Relaxed structures: CaAlF6

A uniaxial stress strained CaAlF6 along [111]. Positive strain is tensile. The atoms and the rest of the lattice relaxed, so that the only stress is the imposed one.

CaAlF6 (Fm-3m), relaxed in LDA (VASP):
{"group": "Fm-3m", "cell": {"a": 7.936}, "sites": [["Al", "4b", 0, 0, 0.5], ["Ca", "4a", 0, 0, 0], ["F", "24e", 0, 0, 0.2757]]}

CaAlF6 (Fm-3m), relaxed in vdW-DF3-opt1 (Quantum ESPRESSO):
{"group": "Fm-3m", "cell": {"a": 8.068}, "sites": [["Al", "4b", 0, 0, 0.5], ["Ca", "4a", 0, 0, 0], ["F", "24e", 0, 0, 0.2765]]}

CaAlF6 (Fm-3m), relaxed in HSE06 (our DFT code):
{"group": "Fm-3m", "cell": {"a": 8.094}, "sites": [["Al", "4b", 0, 0, 0.5], ["Ca", "4a", 0, 0, 0], ["F", "24e", 0, 0, 0.2786]]}

CaAlF6 (Fm-3m), relaxed in vdW-DF-cx (SIESTA):
{"group": "Fm-3m", "cell": {"a": 8.154}, "sites": [["Al", "4b", 0, 0, 0.5], ["Ca", "4a", 0, 0, 0], ["F", "24e", 0, 0, 0.2761]]}

CaAlF6 (Fm-3m), -0.75% uniaxial strain along [111], relaxed in r2SCAN (our DFT code):
{"group": "R-3m", "cell": {"a": 5.727, "c": 13.876}, "sites": [["Al", "3b", 0, 0, 0.5], ["Ca", "3a", 0, 0, 0], ["F", "18h", 0.0381, 0.5191, 0.2411]]}

CaAlF6 (Fm-3m), -0.75% uniaxial strain along [111], relaxed in PBEsol (our DFT code):
{"group": "R-3m", "cell": {"a": 5.726, "c": 13.874}, "sites": [["Al", "3b", 0, 0, 0.5], ["Ca", "3a", 0, 0, 0], ["F", "18h", 0.0369, 0.5185, 0.2413]]}

CaAlF6 (Fm-3m), -0.75% uniaxial strain along [111], relaxed in LDA (VASP):
{"group": "R-3m", "cell": {"a": 5.631, "c": 13.641}, "sites": [["Al", "3b", 0, 0, 0.5], ["Ca", "3a", 0, 0, 0], ["F", "18h", 0.0351, 0.5175, 0.2418]]}

CaAlF6 (Fm-3m), -0.75% uniaxial strain along [111], relaxed in vdW-DF3-opt1 (Quantum ESPRESSO):
{"group": "R-3m", "cell": {"a": 5.724, "c": 13.869}, "sites": [["Al", "3b", 0, 0, 0.5], ["Ca", "3a", 0, 0, 0], ["F", "18h", 0.036, 0.518, 0.2416]]}

CaAlF6 (Fm-3m), -0.75% uniaxial strain along [111], relaxed in HSE06 (our DFT code):
{"group": "R-3m", "cell": {"a": 5.742, "c": 13.914}, "sites": [["Al", "3b", 0, 0, 0.5], ["Ca", "3a", 0, 0, 0], ["F", "18h", 0.0388, 0.5194, 0.2409]]}

CaAlF6 (Fm-3m), -0.75% uniaxial strain along [111], relaxed in vdW-DF-cx (SIESTA):
{"group": "R-3m", "cell": {"a": 5.786, "c": 14.018}, "sites": [["Al", "3b", 0, 0, 0.5], ["Ca", "3a", 0, 0, 0], ["F", "18h", 0.0355, 0.5178, 0.2417]]}

CaAlF6 (Fm-3m), +0.75% uniaxial strain along [111], relaxed in r2SCAN (our DFT code):
{"group": "R-3m", "cell": {"a": 5.688, "c": 14.086}, "sites": [["Al", "3b", 0, 0, 0.5], ["Ca", "3a", 0, 0, 0], ["F", "18h", 0.0366, 0.5183, 0.2403]]}

CaAlF6 (Fm-3m), +0.75% uniaxial strain along [111], relaxed in PBEsol (our DFT code):
{"group": "R-3m", "cell": {"a": 5.688, "c": 14.084}, "sites": [["Al", "3b", 0, 0, 0.5], ["Ca", "3a", 0, 0, 0], ["F", "18h", 0.0355, 0.5177, 0.2406]]}

CaAlF6 (Fm-3m), +0.75% uniaxial strain along [111], relaxed in LDA (VASP):
{"group": "R-3m", "cell": {"a": 5.592, "c": 13.848}, "sites": [["Al", "3b", 0, 0, 0.5], ["Ca", "3a", 0, 0, 0], ["F", "18h", 0.0335, 0.5168, 0.241]]}

CaAlF6 (Fm-3m), +0.75% uniaxial strain along [111], relaxed in vdW-DF3-opt1 (Quantum ESPRESSO):
{"group": "R-3m", "cell": {"a": 5.685, "c": 14.079}, "sites": [["Al", "3b", 0, 0, 0.5], ["Ca", "3a", 0, 0, 0], ["F", "18h", 0.0345, 0.5173, 0.2408]]}

CaAlF6 (Fm-3m), +0.75% uniaxial strain along [111], relaxed in HSE06 (our DFT code):
{"group": "R-3m", "cell": {"a": 5.704, "c": 14.124}, "sites": [["Al", "3b", 0, 0, 0.5], ["Ca", "3a", 0, 0, 0], ["F", "18h", 0.0374, 0.5187, 0.2401]]}

CaAlF6 (Fm-3m), +0.75% uniaxial strain along [111], relaxed in vdW-DF-cx (SIESTA):
{"group": "R-3m", "cell": {"a": 5.747, "c": 14.23}, "sites": [["Al", "3b", 0, 0, 0.5], ["Ca", "3a", 0, 0, 0], ["F", "18h", 0.0341, 0.5171, 0.2409]]}

CaAlF6 (Fm-3m), +1.5% uniaxial strain along [111], relaxed in r2SCAN (our DFT code):
{"group": "R-3m", "cell": {"a": 5.669, "c": 14.191}, "sites": [["Al", "3b", 0, 0, 0.5], ["Ca", "3a", 0, 0, 0], ["F", "18h", 0.0359, 0.5179, 0.2399]]}

CaAlF6 (Fm-3m), +1.5% uniaxial strain along [111], relaxed in PBEsol (our DFT code):
{"group": "R-3m", "cell": {"a": 5.669, "c": 14.189}, "sites": [["Al", "3b", 0, 0, 0.5], ["Ca", "3a", 0, 0, 0], ["F", "18h", 0.0348, 0.5174, 0.2402]]}

CaAlF6 (Fm-3m), +1.5% uniaxial strain along [111], relaxed in LDA (VASP):
{"group": "R-3m", "cell": {"a": 5.572, "c": 13.951}, "sites": [["Al", "3b", 0, 0, 0.5], ["Ca", "3a", 0, 0, 0], ["F", "18h", 0.0328, 0.5164, 0.2406]]}

CaAlF6 (Fm-3m), +1.5% uniaxial strain along [111], relaxed in vdW-DF3-opt1 (Quantum ESPRESSO):
{"group": "R-3m", "cell": {"a": 5.666, "c": 14.184}, "sites": [["Al", "3b", 0, 0, 0.5], ["Ca", "3a", 0, 0, 0], ["F", "18h", 0.0338, 0.5169, 0.2404]]}

CaAlF6 (Fm-3m), +1.5% uniaxial strain along [111], relaxed in HSE06 (our DFT code):
{"group": "R-3m", "cell": {"a": 5.685, "c": 14.23}, "sites": [["Al", "3b", 0, 0, 0.5], ["Ca", "3a", 0, 0, 0], ["F", "18h", 0.0367, 0.5183, 0.2397]]}

CaAlF6 (Fm-3m), +1.5% uniaxial strain along [111], relaxed in vdW-DF-cx (SIESTA):
{"group": "R-3m", "cell": {"a": 5.728, "c": 14.336}, "sites": [["Al", "3b", 0, 0, 0.5], ["Ca", "3a", 0, 0, 0], ["F", "18h", 0.0334, 0.5167, 0.2405]]}

CaAlF6 (Fm-3m), +1.5% uniaxial strain along [111], other dimensions held, relaxed in r2SCAN (our DFT code):
{"group": "R-3m", "cell": {"a": 5.708, "c": 14.191}, "sites": [["Al", "3b", 0, 0, 0.5], ["Ca", "3a", 0, 0, 0], ["F", "18h", 0.037, 0.5185, 0.24]]}

CaAlF6 (Fm-3m), +1.5% uniaxial strain along [111], other dimensions held, relaxed in PBEsol (our DFT code):
{"group": "R-3m", "cell": {"a": 5.707, "c": 14.189}, "sites": [["Al", "3b", 0, 0, 0.5], ["Ca", "3a", 0, 0, 0], ["F", "18h", 0.0358, 0.5179, 0.2403]]}

CaAlF6 (Fm-3m), +1.5% uniaxial strain along [111], other dimensions held, relaxed in LDA (VASP):
{"group": "R-3m", "cell": {"a": 5.611, "c": 13.951}, "sites": [["Al", "3b", 0, 0, 0.5], ["Ca", "3a", 0, 0, 0], ["F", "18h", 0.0338, 0.5169, 0.2407]]}

CaAlF6 (Fm-3m), +1.5% uniaxial strain along [111], other dimensions held, relaxed in vdW-DF3-opt1 (Quantum ESPRESSO):
{"group": "R-3m", "cell": {"a": 5.705, "c": 14.184}, "sites": [["Al", "3b", 0, 0, 0.5], ["Ca", "3a", 0, 0, 0], ["F", "18h", 0.0349, 0.5174, 0.2405]]}

CaAlF6 (Fm-3m), +1.5% uniaxial strain along [111], other dimensions held, relaxed in HSE06 (our DFT code):
{"group": "R-3m", "cell": {"a": 5.723, "c": 14.23}, "sites": [["Al", "3b", 0, 0, 0.5], ["Ca", "3a", 0, 0, 0], ["F", "18h", 0.0378, 0.5189, 0.2398]]}

CaAlF6 (Fm-3m), +1.5% uniaxial strain along [111], other dimensions held, relaxed in vdW-DF-cx (SIESTA):
{"group": "R-3m", "cell": {"a": 5.766, "c": 14.336}, "sites": [["Al", "3b", 0, 0, 0.5], ["Ca", "3a", 0, 0, 0], ["F", "18h", 0.0344, 0.5172, 0.2406]]}
